Relaxed structures: K2RuO2F4

In K2RuO2F4, every Ru atom was replaced by Fe or Os. Each began in the structure of K2RuO2F4, and the atoms and the lattice relaxed within its symmetry.

K2RuO2F4 (C2/m), relaxed in PBEsol (GPAW) (doubtful: two programs disagree under PBEsol):
{"group": "C2/m", "cell": {"a": 9.528, "b": 5.87, "c": 4.574, "beta": 92.0}, "sites": [["F", "8j", 0.0944, 0.246, 0.7894], ["K", "4i", 0.1597, 0.5, 0.2938], ["O", "4i", 0.1356, 0, 0.2543], ["Ru", "2a", 0, 0, 0]]}

K2FeO2F4 (C2/m), unstable to distortion according to a learned potential, relaxed in PBEsol (GPAW) (doubtful: two programs disagree under PBEsol):
{"group": "C2/m", "cell": {"a": 9.34, "b": 5.745, "c": 4.497, "beta": 90.79}, "sites": [["F", "8j", 0.0947, 0.2372, 0.7897], ["Fe", "2a", 0, 0, 0], ["K", "4i", 0.1571, 0.5, 0.2888], ["O", "4i", 0.1302, 0, 0.2457]]}

K2FeO2F4 (C2/m), unstable to distortion according to a learned potential, relaxed in r2SCAN (VASP) (doubtful: two programs disagree under PBEsol):
{"group": "C2/m", "cell": {"a": 9.406, "b": 5.786, "c": 4.527, "beta": 90.58}, "sites": [["F", "8j", 0.0944, 0.2356, 0.7914], ["Fe", "2a", 0, 0, 0], ["K", "4i", 0.1566, 0.5, 0.2918], ["O", "4i", 0.1275, 0, 0.2414]]}

K2OsO2F4 (C2/m), relaxed in PBEsol (GPAW) (doubtful: two programs disagree under PBEsol):
{"group": "C2/m", "cell": {"a": 9.601, "b": 5.903, "c": 4.577, "beta": 92.15}, "sites": [["F", "8j", 0.0905, 0.2496, 0.7906], ["K", "4i", 0.1624, 0.5, 0.2962], ["O", "4i", 0.1381, 0, 0.2533], ["Os", "2a", 0, 0, 0]]}

K2OsO2F4 (C2/m), relaxed in r2SCAN (VASP) (doubtful: two programs disagree under PBEsol):
{"group": "C2/m", "cell": {"a": 9.695, "b": 5.954, "c": 4.593, "beta": 91.71}, "sites": [["F", "8j", 0.0905, 0.25, 0.7876], ["K", "4i", 0.1617, 0.5, 0.297], ["O", "4i", 0.1379, 0, 0.2507], ["Os", "2a", 0, 0, 0]]}
